RhNi5Cu4 (P4/mmm)

This crystal was modelled from CoNi5Cu4 (P4/mmm) by replacing Co by Rh.

The geometry is from PBEsol (VASP, 500 eV cutoff) under symmetry constraints. Single-point runs followed with r2SCAN (Quantum ESPRESSO). Values from the machine-learned potential PET-OMat-S follow a separate relaxation.

Computing times, on virtual CPUs of a shared Intel Xeon server
Method | k-points | One run
PBEsol (VASP) | 13×13×2 | not given
r2SCAN (Quantum ESPRESSO) | 13×13×2 | 50 min on 16 CPUs
PET-OMat-S | n/a | under 1 s on 1 CPU
PBEsol+DMFT (w2dynamics) | 16×16×2 | not given
One run is the wall time to compute the 10-atom cell from scratch, at fixed geometry with those k-points, plus any analysis of its bands, orbitals and charges, which differs between methods. DMFT's k-points and times are for primitive cells, which can have fewer atoms, and one run covers its bands and all the iterations of its loop.

The spins were started parallel, and another order may lie lower.

The crystal is tetragonal (P4/mmm). Its primitive cell in JSON:
{"lattice_angstrom": [[2.5274, 0.0, 0.0], [0.0, 2.5274, 0.0], [0.0, 0.0, 17.3751]], "species": ["Rh", "Ni", "Ni", "Ni", "Ni", "Ni", "Cu", "Cu", "Cu", "Cu"], "fractional": [[0.0, 0.0, 0.0], [0.5, 0.5, 0.5], [0.5, 0.5, 0.1046], [0.5, 0.5, 0.8954], [0.5, 0.5, 0.303], [0.5, 0.5, 0.697], [0.0, 0.0, 0.2049], [0.0, 0.0, 0.7951], [0.0, 0.0, 0.4015], [0.0, 0.0, 0.5985]]}

At 0 K, PET-OMat-S finds no imaginary vibration at the zone centre. In PBEsol it is unstable against its elements.

Property | Method and value
Formation energy (eV/atom) | PBEsol gives 0.051, PET-OMat-S gives 0.045
Spin moment per atom (μB) | PBEsol gives 0.14, r2SCAN gives 0.31
Volume per atom (Å³) | PBEsol gives 11.10, PET-OMat-S gives 11.51
Bulk modulus (GPa) | PET-OMat-S gives 182

It has no band gap in PBEsol, and the states at the Fermi level are mainly Ni d. Dynamical mean-field theory (PBEsol+DMFT in w2dynamics; U = 8.5 eV and J = 0.93 eV on Ni d; U = 4.5 eV and J = 0.67 eV on Rh d) describes the paramagnet at 600 K. Such results depend on U and J. The paramagnet is a Fermi liquid. It has a mass enhancement of 1.9 and no large unscreened d moment.